GdFe12B6 (R-3m)

The starting structure is that of YNi12B6 (R-3m), with Y replaced by Gd, and Ni replaced by Fe.

VASP relaxed the atoms and the lattice in PBE+U, with PBE PAW potentials (B, Fe_pv, Gd), a 520 eV cutoff, Gaussian smearing of 0.1 eV, U = 6 eV on Gd f and 5×5×5 k-points along the computed cell's own vectors. The spins are collinear and spin–orbit coupling is left out, so no moment has an orbital part. An atom's moment is the part within a sphere round it, so the atoms' moments needn't add up to the cell's. In a test, such moments on V to Ni lay typically 0.2 to 0.4 μB from measured ordered moments. In a test, a search of spin orders like the one below ended with antiparallel spins for three in four known antiferromagnets, and with parallel ones for seven in eight ferromagnets.

Computing times, on virtual CPUs of a shared Intel Xeon server
Method | k-points | Work | Runs | Total CPU time
PBE+U (VASP) | 5×5×5 | 1 cell of 19 atoms, relaxed | 4 | 4.8 h
A total includes any relaxation, mostly from another method's geometry, and further runs for band edges, spin states, other properties or references, whose cells and meshes can differ.

The PBE+U formation energy is against the pure elements, each relaxed by the same method, and has no fitted corrections. In a test on known compounds, such values lay typically 0.05 eV per atom from measured enthalpies, and over 0.18 in one case of ten. It doesn't show whether the crystal is stable against other compounds.

Net spin moment of the 19-atom cell: PBE+U gives 12.14 μB
Formation energy: PBE+U gives −0.289 eV/atom
Volume: PBE+U gives 10.32 Å³ per atom

In PBE+U the state given has antiparallel spins that don't cancel, and no gap or one of under 0.1 eV. Its spins started with sizes of 3 μB on Fe and 7 μB on Gd. The crystal was first relaxed from a start with the spin of Gd opposed to those of the 3d metals, and two other patterns of signs were then tried at that geometry. The first state is the one given. The nearest other had parallel spins, with a net moment of 26.04 μB for this cell, and lay 12 meV per atom of Fe or Gd above it. An order that wasn't tried may lie lower. The relaxation kept the symmetry of the atoms and their starting spins. Any distortions of under 0.02 Å were then averaged out.

The crystal is trigonal (R-3m). Its 19-atom cell in extended XYZ format, in Å:
19
Lattice="4.7806 2.7601 2.4763 -4.7806 2.7601 2.4763 0 -5.5202 2.4763" pbc="T T T"
B -2.196 -1.268 4.566
B 0 2.536 4.566
B 2.196 -1.268 4.566
B 2.196 1.268 2.863
B 0 -2.536 2.863
B -2.196 1.268 2.863
Fe 3.541 0 3.714
Fe -1.77 -3.066 3.714
Fe -1.77 3.066 3.714
Fe 1.77 3.066 3.714
Fe 1.77 -3.066 3.714
Fe -3.541 0 3.714
Fe 1.276 0.737 4.72
Fe 0 -1.473 4.72
Fe -1.276 0.737 4.72
Fe -1.276 -0.737 2.709
Fe 0 1.473 2.709
Fe 1.276 -0.737 2.709
Gd 0 0 0

Spin moments in μB, in the same order of atoms:
PBE+U: −0.12 −0.12 −0.12 −0.12 −0.12 −0.12 1.29 1.29 1.29 1.29 1.29 1.29 2.13 2.13 2.13 2.13 2.13 2.13 −6.99